Crystal record: Ba2CuZnGa2 (P-6m2)

Ba2CuZnGa2 was derived from Ba2CuZnSn2 (P-6m2) by replacing Sn by Ga.

We optimised the atoms and lattice with plane-wave r2SCAN in our DFT code, keeping the symmetry. For comparison we relaxed it with PBEsol (our DFT code).

Computing times, on virtual CPUs of a shared AMD EPYC server
Method | k-points | One run
r2SCAN (our DFT code) | 9×9×4 | 57 s on 1 CPU
PBEsol (our DFT code) | 9×9×4 | 61 s on 1 CPU
rSCAN (VASP) | 9×9×4 | not given
TM (VASP) | 9×9×4 | not given
HSE06 (our DFT code) | 7×7×3 | 93 s on 2 CPUs
One run is the wall time to compute the 6-atom cell from scratch, at fixed geometry with those k-points, plus any analysis of its bands, orbitals and charges, which differs between methods.

The plasma energy is the unscreened one, from the bands' slopes on the Fermi surface, which was sampled on a fine grid of its own, and not on the k-mesh. It is not the plasmon's energy, which is shifted by transitions between bands. Among metals that have been measured, Drude fits to optical data mostly come within 10% of such values for simple and noble metals. They are up to about 40% lower for transition metals and their compounds, and lower still for strongly correlated ones. The mean over directions is a root mean square, and can be far from the value in any one direction: here the values in the basal plane and along c differ by a factor of up to 2.9. The resistivity is only the part that phonons cause in a perfect, ordered crystal, by the Boltzmann equation with harmonic phonons and no thermal expansion. In tests, half of 74 compounds measured 1.1 to 2 times r2SCAN's value, or 1.2 to 2.1 times PBEsol's, in part from their defects. A quarter measured more, carbides often several times as much, and a few about a third less than was computed. With a mean free path under about 3 nm a real metal's resistivity begins to saturate. That is left out, and may be why PBEsol puts titanium's and vanadium's about 25% high. Vanadium's is 60% high in r2SCAN, which makes its coupling too strong. The mean over directions is the inverse of the mean conductivity, and is near a polycrystal's value.

Property | r2SCAN | PBEsol
Formation energy (eV/atom) | −0.292 | −0.240
Volume per atom (Å³) | 27.68 | 26.42
Resistivity from phonons at 300 K (mean over directions), in μΩ cm | 65.6 | 82.7
Drude plasma energy (mean over directions), in eV | 4.09 | 4.01

It has no band gap in r2SCAN. It has none in HSE06 either.

At 0 K, r2SCAN finds no imaginary vibration in a supercell of 108 atoms.

The crystal is hexagonal (P-6m2). Its primitive cell in extended XYZ format, in Å:
6
Lattice="4.3447 0 0 -2.1724 3.7626 0 0 0 10.158" pbc="T T T"
Cu 0 2.508 0
Zn 2.172 1.254 5.079
Ga 0 2.508 5.079
Ga 2.172 1.254 0
Ba 0 0 2.465
Ba 0 0 7.693